Relaxed structures: TiCo2Ni3Al4

In TiCo2Ni3Al4, one Al atom in 16 (site 3 of 4) was replaced by Zn, Ge or Pb. All runs used one cell of 40 atoms, in which the atoms and the lattice relaxed.

Zn substituting for Al (site 3 of 4) in TiCo2Ni3Al4 (P4mm), 1 in 16, relaxed in r2SCAN:
{"group": "I4mm", "cell": {"a": 5.664, "c": 29.538}, "sites": [["Al", "2a", 0, 0, 0.2054], ["Al", "2a", 0, 0, 0.3018], ["Al", "2a", 0, 0, 0.3979], ["Al", "2a", 0, 0, 0.7055], ["Al", "2a", 0, 0, 0.8018], ["Al", "2a", 0, 0, 0.8975], ["Al", "2a", 0, 0, 0.9952], ["Al", "4b", 0, 0.5, 0.2055], ["Al", "4b", 0, 0.5, 0.3018], ["Al", "4b", 0, 0.5, 0.3975], ["Al", "4b", 0, 0.5, 0.4953], ["Co", "8c", 0.2498, 0.2498, 0.3499], ["Co", "8c", 0.25, 0.25, 0.2542], ["Ni", "8c", 0.2482, 0.2482, 0.9452], ["Ni", "8c", 0.2485, 0.2485, 0.0437], ["Ni", "8c", 0.2498, 0.2498, 0.657], ["Ti", "2a", 0, 0, 0.0996], ["Ti", "2a", 0, 0, 0.5998], ["Ti", "4b", 0, 0.5, 0.1001], ["Zn", "2a", 0, 0, 0.4952]]}

Zn substituting for Al (site 3 of 4) in TiCo2Ni3Al4 (P4mm), 1 in 16, relaxed in PBEsol:
{"group": "I4mm", "cell": {"a": 5.652, "c": 29.518}, "sites": [["Al", "2a", 0, 0, 0.2052], ["Al", "2a", 0, 0, 0.3017], ["Al", "2a", 0, 0, 0.3979], ["Al", "2a", 0, 0, 0.7053], ["Al", "2a", 0, 0, 0.8017], ["Al", "2a", 0, 0, 0.8974], ["Al", "2a", 0, 0, 0.9955], ["Al", "4b", 0, 0.5, 0.2053], ["Al", "4b", 0, 0.5, 0.3016], ["Al", "4b", 0, 0.5, 0.3974], ["Al", "4b", 0, 0.5, 0.4956], ["Co", "8c", 0.2498, 0.2498, 0.3499], ["Co", "8c", 0.25, 0.25, 0.2539], ["Ni", "8c", 0.2483, 0.2483, 0.9455], ["Ni", "8c", 0.2485, 0.2485, 0.0443], ["Ni", "8c", 0.2498, 0.2498, 0.6564], ["Ti", "2a", 0, 0, 0.0996], ["Ti", "2a", 0, 0, 0.5997], ["Ti", "4b", 0, 0.5, 0.1001], ["Zn", "2a", 0, 0, 0.4955]]}

Zn substituting for Al (site 3 of 4) in TiCo2Ni3Al4 (P4mm), 1 in 16, relaxed in HSE06:
{"group": "I4mm", "cell": {"a": 5.658, "c": 29.448}, "sites": [["Al", "2a", 0, 0, 0.2053], ["Al", "2a", 0, 0, 0.3017], ["Al", "2a", 0, 0, 0.3979], ["Al", "2a", 0, 0, 0.7054], ["Al", "2a", 0, 0, 0.8017], ["Al", "2a", 0, 0, 0.8972], ["Al", "2a", 0, 0, 0.9953], ["Al", "4b", 0, 0.5, 0.2054], ["Al", "4b", 0, 0.5, 0.3017], ["Al", "4b", 0, 0.5, 0.3974], ["Al", "4b", 0, 0.5, 0.4955], ["Co", "8c", 0.2498, 0.2498, 0.3498], ["Co", "8c", 0.25, 0.25, 0.2546], ["Ni", "8c", 0.2474, 0.2474, 0.9445], ["Ni", "8c", 0.2475, 0.2475, 0.0436], ["Ni", "8c", 0.2498, 0.2498, 0.6576], ["Ti", "2a", 0, 0, 0.0999], ["Ti", "2a", 0, 0, 0.5999], ["Ti", "4b", 0, 0.5, 0.1004], ["Zn", "2a", 0, 0, 0.4952]]}

Ge substituting for Al (site 3 of 4) in TiCo2Ni3Al4 (P4mm), 1 in 16, relaxed in r2SCAN:
{"group": "I4mm", "cell": {"a": 5.647, "c": 29.757}, "sites": [["Al", "2a", 0, 0, 0.2057], ["Al", "2a", 0, 0, 0.3017], ["Al", "2a", 0, 0, 0.3963], ["Al", "2a", 0, 0, 0.7058], ["Al", "2a", 0, 0, 0.8017], ["Al", "2a", 0, 0, 0.8977], ["Al", "2a", 0, 0, 0.9952], ["Al", "4b", 0, 0.5, 0.2058], ["Al", "4b", 0, 0.5, 0.3018], ["Al", "4b", 0, 0.5, 0.3972], ["Al", "4b", 0, 0.5, 0.4953], ["Co", "8c", 0.2496, 0.2496, 0.8498], ["Co", "8c", 0.25, 0.25, 0.2542], ["Ge", "2a", 0, 0, 0.4955], ["Ni", "8c", 0.248, 0.248, 0.4458], ["Ni", "8c", 0.2485, 0.2485, 0.543], ["Ni", "8c", 0.2499, 0.2499, 0.1574], ["Ti", "2a", 0, 0, 0.0993], ["Ti", "2a", 0, 0, 0.6001], ["Ti", "4b", 0, 0.5, 0.1003]]}

Ge substituting for Al (site 3 of 4) in TiCo2Ni3Al4 (P4mm), 1 in 16, relaxed in PBEsol:
{"group": "I4mm", "cell": {"a": 5.63, "c": 29.798}, "sites": [["Al", "2a", 0, 0, 0.2056], ["Al", "2a", 0, 0, 0.3016], ["Al", "2a", 0, 0, 0.3961], ["Al", "2a", 0, 0, 0.7056], ["Al", "2a", 0, 0, 0.8016], ["Al", "2a", 0, 0, 0.8977], ["Al", "2a", 0, 0, 0.9955], ["Al", "4b", 0, 0.5, 0.2056], ["Al", "4b", 0, 0.5, 0.3016], ["Al", "4b", 0, 0.5, 0.3971], ["Al", "4b", 0, 0.5, 0.4956], ["Co", "8c", 0.2494, 0.2494, 0.8497], ["Co", "8c", 0.2499, 0.2499, 0.2539], ["Ge", "2a", 0, 0, 0.4959], ["Ni", "8c", 0.2478, 0.2478, 0.4461], ["Ni", "8c", 0.2487, 0.2487, 0.5435], ["Ni", "8c", 0.2498, 0.2498, 0.1568], ["Ti", "2a", 0, 0, 0.0993], ["Ti", "2a", 0, 0, 0.6002], ["Ti", "4b", 0, 0.5, 0.1003]]}

Ge substituting for Al (site 3 of 4) in TiCo2Ni3Al4 (P4mm), 1 in 16, relaxed in HSE06:
{"group": "I4mm", "cell": {"a": 5.667, "c": 29.385}, "sites": [["Al", "2a", 0, 0, 0.2051], ["Al", "2a", 0, 0, 0.3014], ["Al", "2a", 0, 0, 0.3966], ["Al", "2a", 0, 0, 0.7052], ["Al", "2a", 0, 0, 0.8016], ["Al", "2a", 0, 0, 0.8979], ["Al", "2a", 0, 0, 0.9958], ["Al", "4b", 0, 0.5, 0.2053], ["Al", "4b", 0, 0.5, 0.3016], ["Al", "4b", 0, 0.5, 0.3973], ["Al", "4b", 0, 0.5, 0.4958], ["Co", "8c", 0.2498, 0.2498, 0.8498], ["Co", "8c", 0.25, 0.25, 0.2544], ["Ge", "2a", 0, 0, 0.4956], ["Ni", "8c", 0.2481, 0.2481, 0.5428], ["Ni", "8c", 0.2483, 0.2483, 0.4452], ["Ni", "8c", 0.2497, 0.2497, 0.6575], ["Ti", "2a", 0, 0, 0.0997], ["Ti", "2a", 0, 0, 0.6004], ["Ti", "4b", 0, 0.5, 0.1012]]}

Pb substituting for Al (site 3 of 4) in TiCo2Ni3Al4 (P4mm), 1 in 16, relaxed in r2SCAN:
{"group": "I4mm", "cell": {"a": 5.7, "c": 29.868}, "sites": [["Al", "2a", 0, 0, 0.2058], ["Al", "2a", 0, 0, 0.3006], ["Al", "2a", 0, 0, 0.3947], ["Al", "2a", 0, 0, 0.7058], ["Al", "2a", 0, 0, 0.8007], ["Al", "2a", 0, 0, 0.8947], ["Al", "2a", 0, 0, 0.9941], ["Al", "4b", 0, 0.5, 0.2057], ["Al", "4b", 0, 0.5, 0.3007], ["Al", "4b", 0, 0.5, 0.3955], ["Al", "4b", 0, 0.5, 0.4957], ["Co", "8c", 0.2498, 0.2498, 0.3481], ["Co", "8c", 0.25, 0.25, 0.2537], ["Ni", "8c", 0.2347, 0.2347, 0.0479], ["Ni", "8c", 0.2434, 0.2434, 0.9426], ["Ni", "8c", 0.2496, 0.2496, 0.658], ["Pb", "2a", 0, 0, 0.4979], ["Ti", "2a", 0, 0, 0.1028], ["Ti", "2a", 0, 0, 0.6025], ["Ti", "4b", 0, 0.5, 0.102]]}

Pb substituting for Al (site 3 of 4) in TiCo2Ni3Al4 (P4mm), 1 in 16, relaxed in PBEsol:
{"group": "I4mm", "cell": {"a": 5.685, "c": 29.873}, "sites": [["Al", "2a", 0, 0, 0.2057], ["Al", "2a", 0, 0, 0.3005], ["Al", "2a", 0, 0, 0.3947], ["Al", "2a", 0, 0, 0.7057], ["Al", "2a", 0, 0, 0.8006], ["Al", "2a", 0, 0, 0.8945], ["Al", "2a", 0, 0, 0.9944], ["Al", "4b", 0, 0.5, 0.2056], ["Al", "4b", 0, 0.5, 0.3007], ["Al", "4b", 0, 0.5, 0.3954], ["Al", "4b", 0, 0.5, 0.496], ["Co", "8c", 0.2497, 0.2497, 0.3481], ["Co", "8c", 0.25, 0.25, 0.7535], ["Ni", "8c", 0.2345, 0.2345, 0.0483], ["Ni", "8c", 0.2432, 0.2432, 0.9428], ["Ni", "8c", 0.2494, 0.2494, 0.6575], ["Pb", "2a", 0, 0, 0.4981], ["Ti", "2a", 0, 0, 0.103], ["Ti", "2a", 0, 0, 0.602], ["Ti", "4b", 0, 0.5, 0.102]]}

Pb substituting for Al (site 3 of 4) in TiCo2Ni3Al4 (P4mm), 1 in 16, relaxed in HSE06:
{"group": "I4mm", "cell": {"a": 5.731, "c": 29.409}, "sites": [["Al", "2a", 0, 0, 0.2044], ["Al", "2a", 0, 0, 0.2999], ["Al", "2a", 0, 0, 0.3947], ["Al", "2a", 0, 0, 0.7052], ["Al", "2a", 0, 0, 0.8001], ["Al", "2a", 0, 0, 0.8952], ["Al", "2a", 0, 0, 0.995], ["Al", "4b", 0, 0.5, 0.2047], ["Al", "4b", 0, 0.5, 0.3001], ["Al", "4b", 0, 0.5, 0.3958], ["Al", "4b", 0, 0.5, 0.4968], ["Co", "8c", 0.2497, 0.2497, 0.2531], ["Co", "8c", 0.2498, 0.2498, 0.3477], ["Ni", "8c", 0.2347, 0.2347, 0.0492], ["Ni", "8c", 0.2442, 0.2442, 0.9423], ["Ni", "8c", 0.2473, 0.2473, 0.6574], ["Pb", "2a", 0, 0, 0.4988], ["Ti", "2a", 0, 0, 0.103], ["Ti", "2a", 0, 0, 0.604], ["Ti", "4b", 0, 0.5, 0.1028]]}
